Relaxed structures: Al4As3Sb

In Al4As3Sb, one Sb atom in 4 was replaced by P or Sn. All runs used one cell of 32 atoms, in which the atoms and the lattice relaxed.

Al4As3Sb (Amm2), relaxed in r2SCAN:
{"group": "Amm2", "cell": {"a": 4.105, "b": 16.403, "c": 11.601}, "sites": [["Al", "2b", 0.5, 0, 0.1438], ["Al", "2b", 0.5, 0, 0.6162], ["Al", "4d", 0, 0.122, 0.862], ["Al", "4d", 0, 0.1278, 0.3784], ["Al", "4e", 0.5, 0.244, 0.6296], ["As", "2a", 0, 0, 0.2635], ["As", "2a", 0, 0, 0.7365], ["As", "4d", 0, 0.2495, 0.7499], ["As", "4e", 0.5, 0.1255, 0.4991], ["Sb", "4e", 0.5, 0.1242, 0.001]]}

Al4As3Sb (Amm2), relaxed in PBEsol:
{"group": "Amm2", "cell": {"a": 4.101, "b": 16.38, "c": 11.579}, "sites": [["Al", "2b", 0.5, 0, 0.1442], ["Al", "2b", 0.5, 0, 0.6159], ["Al", "4d", 0, 0.1219, 0.8619], ["Al", "4d", 0, 0.128, 0.3784], ["Al", "4e", 0.5, 0.2441, 0.6297], ["As", "2a", 0, 0, 0.2639], ["As", "2a", 0, 0, 0.736], ["As", "4d", 0, 0.2495, 0.7499], ["As", "4e", 0.5, 0.1256, 0.499], ["Sb", "4e", 0.5, 0.1241, 0.0011]]}

P substituting for Sb in Al4As3Sb (Amm2), 1 in 4, relaxed in r2SCAN:
32
Lattice="-8.1498 0 0 4.0749 -8.1406 5.7528 -4.0749 8.141 5.7533" pbc="T T T"
Al -8.287 1.99 1.457
Al -3.938 1.99 1.457
Al -4.083 -2.021 1.609
Al 0.008 -2.021 1.609
As -4.107 -4.093 2.931
As 0.032 -4.093 2.931
As -4.047 0.027 2.975
As -0.028 0.027 2.975
Al -6.112 3.956 4.2
Al -2.037 -3.981 4.268
Al -2.037 3.973 4.251
Al 2.037 -4.116 4.401
Al -6.112 0.012 4.354
Al -2.037 0.002 4.403
Sb -10.187 6.114 5.739
Sb -6.112 6.106 5.741
Sb -2.037 -6.122 5.751
P 2.037 -6.109 5.752
As -6.112 -2.04 5.762
As -2.037 -2.034 5.764
As -6.112 2.042 5.754
As -2.037 2.044 5.761
Al -4.067 -2.048 7.172
Al -0.007 -2.048 7.172
Al -8.152 2.08 7.162
Al -4.073 2.08 7.162
As -4.036 0.029 8.532
As -0.039 0.029 8.532
As -4.101 -4.103 8.576
As 0.026 -4.103 8.576
Al -6.112 0.01 9.849
Al -2.037 0.145 10.012

P substituting for Sb in Al4As3Sb (Amm2), 1 in 4, relaxed in PBEsol:
32
Lattice="-8.1427 0 0 4.0713 -8.1298 5.7431 -4.0713 8.1302 5.7437" pbc="T T T"
Al -8.282 1.984 1.452
Al -3.932 1.984 1.452
Al -4.08 -2.018 1.608
Al 0.009 -2.018 1.608
As -4.106 -4.089 2.929
As 0.035 -4.089 2.929
As -4.042 0.029 2.972
As -0.029 0.029 2.972
Al -6.107 3.948 4.188
Al -2.036 3.971 4.244
Al -2.036 -3.977 4.259
Al -6.107 0.014 4.346
Al 2.036 -4.112 4.399
Al -2.036 0.001 4.401
Sb -2.036 -6.116 5.743
P 2.036 -6.103 5.742
As -6.107 2.041 5.746
Sb -10.178 6.111 5.729
Sb -6.107 6.093 5.731
As -6.107 -2.035 5.753
As -2.036 -2.035 5.756
As -2.036 2.044 5.752
Al -8.145 2.08 7.149
Al -4.069 2.08 7.149
Al -4.064 -2.046 7.16
Al -0.007 -2.046 7.16
As -4.028 0.029 8.516
As -0.043 0.029 8.516
As -4.099 -4.098 8.559
As 0.028 -4.098 8.559
Al -6.107 0.012 9.826
Al -2.036 0.145 9.999

Sn substituting for Sb in Al4As3Sb (Amm2), 1 in 4, relaxed in r2SCAN:
32
Lattice="-8.1233 0 0 4.0617 -8.1991 5.8705 -4.0617 8.1994 5.8711" pbc="T T T"
Al -4.052 -1.986 1.623
Al -0.01 -1.986 1.623
Al -8.168 1.997 1.685
Al -4.017 1.997 1.685
As -8.119 4.102 2.953
As -4.066 4.102 2.953
As -4.068 -0.012 3.118
As 0.006 -0.012 3.118
Al -6.092 -4.008 4.322
Al -2.031 -3.998 4.342
Al -6.092 4.017 4.371
Al -2.031 4.007 4.37
Al -6.092 -0.007 4.535
Al -2.031 -0.009 4.529
Sn 2.031 -6.169 5.803
Sb -6.092 6.201 5.843
Sb -2.031 -6.164 5.86
As -6.092 -2.077 5.866
As -2.031 -2.072 5.882
As -6.092 2.066 5.875
As -2.031 2.056 5.882
Sb -10.154 6.172 5.862
Al -4.073 -2.109 7.29
Al 0.011 -2.109 7.29
Al -8.118 2.095 7.299
Al -4.067 2.095 7.299
As -8.11 -0.014 8.618
As -4.075 -0.014 8.618
As -8.114 4.117 8.782
As -4.071 4.117 8.782
Al -6.092 -0.006 10.046
Al -2.031 0.018 10.003

Sn substituting for Sb in Al4As3Sb (Amm2), 1 in 4, relaxed in PBEsol:
32
Lattice="-8.0943 0 0 4.0471 -8.1925 5.8666 -4.0471 8.1924 5.8666" pbc="T T T"
Al -4.033 -1.983 1.628
Al -0.014 -1.983 1.628
Al -8.149 1.993 1.682
Al -3.993 1.993 1.682
As -8.09 4.1 2.949
As -4.051 4.1 2.949
As -4.053 -0.011 3.119
As 0.006 -0.011 3.119
Al -6.071 -4.004 4.321
Al -2.024 -3.999 4.343
Al -6.071 4.012 4.369
Al -2.024 4.003 4.366
Al -6.071 -0.006 4.54
Al -2.024 -0.011 4.532
Sn 2.024 -6.163 5.788
Sb -6.071 6.198 5.826
Sb -2.024 -6.161 5.862
As -6.071 -2.077 5.858
As -2.024 -2.073 5.88
As -6.071 2.065 5.871
As -2.024 2.056 5.878
Sb -10.118 6.169 5.854
Al -4.06 -2.112 7.285
Al 0.013 -2.112 7.285
Al -8.089 2.095 7.296
Al -4.053 2.095 7.296
As -8.08 -0.016 8.605
As -4.061 -0.016 8.605
As -8.084 4.112 8.774
As -4.057 4.112 8.774
Al -6.071 -0.001 10.039
Al -2.024 0.02 9.992
